Relaxed structures: BaYAgTe3

In BaYAgTe3, every Ag atom was replaced by Li or Na. Each began in the structure of BaYAgTe3, and the atoms and the lattice relaxed within its symmetry.

BaYAgTe3 (Cmcm), relaxed in PBEsol (GPAW):
{"group": "Cmcm", "cell": {"a": 4.448, "b": 14.807, "c": 11.272}, "sites": [["Ag", "4c", 0, 0.4682, 0.75], ["Ba", "4c", 0, 0.2441, 0.25], ["Te", "4c", 0, 0.0799, 0.75], ["Te", "8f", 0, 0.3599, 0.5503], ["Y", "4a", 0, 0, 0]]}

BaYAgTe3 (Cmcm), relaxed in BLYP (SIESTA):
{"group": "Cmcm", "cell": {"a": 4.635, "b": 15.523, "c": 11.819}, "sites": [["Ag", "4c", 0, 0.4698, 0.75], ["Ba", "4c", 0, 0.2438, 0.25], ["Te", "4c", 0, 0.0814, 0.75], ["Te", "8f", 0, 0.364, 0.5516], ["Y", "4a", 0, 0, 0]]}

BaYLiTe3 (Cmcm), relaxed in BLYP (SIESTA):
{"group": "Cmcm", "cell": {"a": 4.629, "b": 15.411, "c": 11.738}, "sites": [["Ba", "4c", 0, 0.2497, 0.25], ["Li", "4c", 0, 0.4749, 0.75], ["Te", "4c", 0, 0.0749, 0.75], ["Te", "8f", 0, 0.3674, 0.5597], ["Y", "4a", 0, 0, 0]]}

BaYNaTe3 (Cmcm), relaxed in r2SCAN (GPAW):
{"group": "Cmcm", "cell": {"a": 4.681, "b": 15.223, "c": 11.585}, "sites": [["Ba", "4c", 0, 0.248, 0.25], ["Na", "4c", 0, 0.4742, 0.75], ["Te", "4c", 0, 0.0829, 0.75], ["Te", "8f", 0, 0.3635, 0.5458], ["Y", "4a", 0, 0, 0]]}

BaYNaTe3 (Cmcm), relaxed in BLYP (SIESTA):
{"group": "Cmcm", "cell": {"a": 4.755, "b": 15.659, "c": 11.866}, "sites": [["Ba", "4c", 0, 0.2494, 0.25], ["Na", "4c", 0, 0.4759, 0.75], ["Te", "4c", 0, 0.0835, 0.75], ["Te", "8f", 0, 0.366, 0.5486], ["Y", "4a", 0, 0, 0]]}

BaYNaTe3 (Cmcm), held on the lattice of BaYAgTe3, relaxed in PBEsol (GPAW):
{"group": "Cmcm", "cell": {"a": 4.448, "b": 14.807, "c": 11.272}, "sites": [["Ba", "4c", 0, 0.2458, 0.25], ["Na", "4c", 0, 0.4679, 0.75], ["Te", "4c", 0, 0.0844, 0.75], ["Te", "8f", 0, 0.3578, 0.5416], ["Y", "4a", 0, 0, 0]]}

BaYNaTe3 (Cmcm), held on the lattice of BaYAgTe3, relaxed in BLYP (SIESTA):
{"group": "Cmcm", "cell": {"a": 4.635, "b": 15.521, "c": 11.818}, "sites": [["Ba", "4c", 0, 0.249, 0.25], ["Na", "4c", 0, 0.4722, 0.75], ["Te", "4c", 0, 0.0828, 0.75], ["Te", "8f", 0, 0.3636, 0.5478], ["Y", "4a", 0, 0, 0]]}
